Crystal record: Ge3Sn3N8 (Cc)

Ge3Sn3N8 was modelled from Ge3Si3N8 (Cc; itself made from Si3N4 by substitution) by replacing Si by Sn.

How was it computed?
The geometry is from PBE (420 eV cutoff) under symmetry constraints. Single-point runs followed with the hybrid HSE06. Values from the machine-learned potential SevenNet-0 follow a separate relaxation.

Computing times, on virtual CPUs of a shared Intel Xeon (Granite Rapids) server
Method | k-points | One run
PBE | 4×3×3 | 3.1 min on 2 CPUs
r2SCAN | 4×3×3 | 1.7 min on 2 CPUs
HSE06 | 2×2×2 | 9.7 min on 2 CPUs
SevenNet-0 | n/a | under 1 s on 1 CPU
One run is the wall time to compute the 28-atom cell from scratch, at fixed geometry with those k-points, plus any analysis of its bands, orbitals and charges, which differs between methods.

Where are the atoms?
The crystal is monoclinic, Cc (No. 9), with a = 8.752 Å, b = 15.025 Å, c = 6.340 Å, β = 91.0°. Its sites are N 4a (0.353, 0.3018, 0.007), 4a (0.287, 0.6596, 0.051), 4a (0.363, 0.0272, 0.029), 4a (0.490, 0.4890, 0.017), 4a (0.162, 0.1565, 0.274), 4a (0.016, 0.6721, 0.385), 4a (0.145, 0.1682, 0.739), 4a (0.193, 0.4950, 0.269); Sn 4a (0.473, 0.0427, 0.310), 4a (0.156, 0.0851, 0.997), 4a (0.331, 0.2522, 0.309); Ge 4a (0.204, 0.7119, 0.295), 4a (0.035, 0.1327, 0.495), 4a (0.292, 0.5342, 0.026).

What does the calculation predict?
Property | Method and value
Band gap (eV) | PBE gives 0.93, HSE06 gives 2.23
Formation energy (eV/atom) | PBE gives 0.197, SevenNet-0 gives 0.092
Volume per atom (Å³) | PBE gives 14.89, SevenNet-0 gives 14.95
Bulk modulus (GPa) | SevenNet-0 gives 121

In PBE the gap is indirect; the valence edge is mainly N p; the conduction edge is mainly N s and Sn s.

What is known of its stability?
At 0 K, SevenNet-0 finds no imaginary vibration in a supercell of 56 atoms. In PBE it is unstable against its elements.